C5H6N2S5 (P-1)

C5H6N2S5 was built from C5H6N2O5 (P-1) by replacing O by S.

HSE06+D3: hybrid DFT (VASP), gave the structure
G0W0@r2SCAN: many-body GW (VASP), at the HSE06+D3 geometry

Computing times, on virtual CPUs of a shared AMD EPYC server
Method | k-points | One run
HSE06+D3 (VASP) | 2×2×2 | not given
r2SCAN+D3(BJ) (our DFT code) | 3×3×2 | 80 s on 1 CPU
r2SCAN+D3(BJ)-ATM (our DFT code) | 3×3×2 | 28 s on 1 CPU
OFR2 (VASP) | 3×3×2 | not given
HSE12s (our DFT code) | 2×2×2 | 63 s on 2 CPUs
G0W0@r2SCAN (VASP) | 2×2×2 | not given
evGW@r2SCAN (VASP) | 2×2×1 | not given
One run is the wall time to compute the 36-atom cell from scratch, at fixed geometry with those k-points, plus any analysis of its bands, orbitals and charges, which differs between methods. Semilocal runs correct the energies, forces and stresses of HSE06+D3 (VASP) and HSE12s (our DFT code) for a coarse k-mesh, and a single run's time leaves them out.

An atom moved by 1.4 Å as the cell relaxed, so its bonds may not be those that it was built with. The cell's proportions changed by 50% as it relaxed. The G0W0@r2SCAN gap is rough, as its basis and k-mesh aren't fully converged. HSE06+D3 (VASP): In tests on layered crystals, this functional mostly had a layer's own lattice within 1%, but put the layers 2 to 3% too far apart. The HSE06+D3 k-mesh is coarse, which can put its gap about 0.05 eV off.

data_C5H6N2S5
_symmetry_space_group_name_H-M 'P-1'
_symmetry_Int_Tables_number 2
_cell_length_a 7.432
_cell_length_b 7.833
_cell_length_c 10.486
_cell_angle_alpha 103.03
_cell_angle_beta 96.1
_cell_angle_gamma 113.85
loop_
_atom_site_label
_atom_site_fract_x
_atom_site_fract_y
_atom_site_fract_z
H1 0.5254 0.3313 0.2812
H2 0.1222 0.1355 0.8851
H3 0.0003 0.6143 0.622
H4 0.3231 0.1306 0.5284
H5 0.3027 0.8895 0.2433
H6 0.2515 0.9344 0.0683
C1 0.952 0.1408 0.2327
C2 0.8381 0.1508 0.4424
C3 0.2423 0.0564 0.5943
C4 0.2226 0.1562 0.712
C5 0.3047 0.372 0.7581
N1 0.1265 0.0564 0.7946
N2 0.0642 0.7642 0.6459
S1 0.0598 0.2619 0.1303
S2 0.1852 0.7169 0.4185
S3 0.701 0.5133 0.0939
S4 0.5969 0.5183 0.3597
S5 0.5877 0.011 0.8328

At 0 K, rVV10 in our DFT code finds no imaginary vibration at the zone centre.

Method | Band gap (eV) | Volume per atom (Å³)
HSE06+D3 | 1.89 | 14.73
G0W0@r2SCAN | 2.78 | n/a

In HSE06+D3 the valence edge is mainly S p; the conduction edge is mainly C p and S p. evGW@r2SCAN tends to overestimate gaps. The self-consistent evGW@r2SCAN in the program VASP gives a band gap of 3.50 eV. rVV10 in our DFT code disagrees on the band gap, giving 0.83 eV. LDA in the program Quantum ESPRESSO disagrees on the band gap, giving 0.84 eV. The machine-learned potential MACE-MPA-0+D3(BJ) has no result, as it relaxes the crystal to another structure.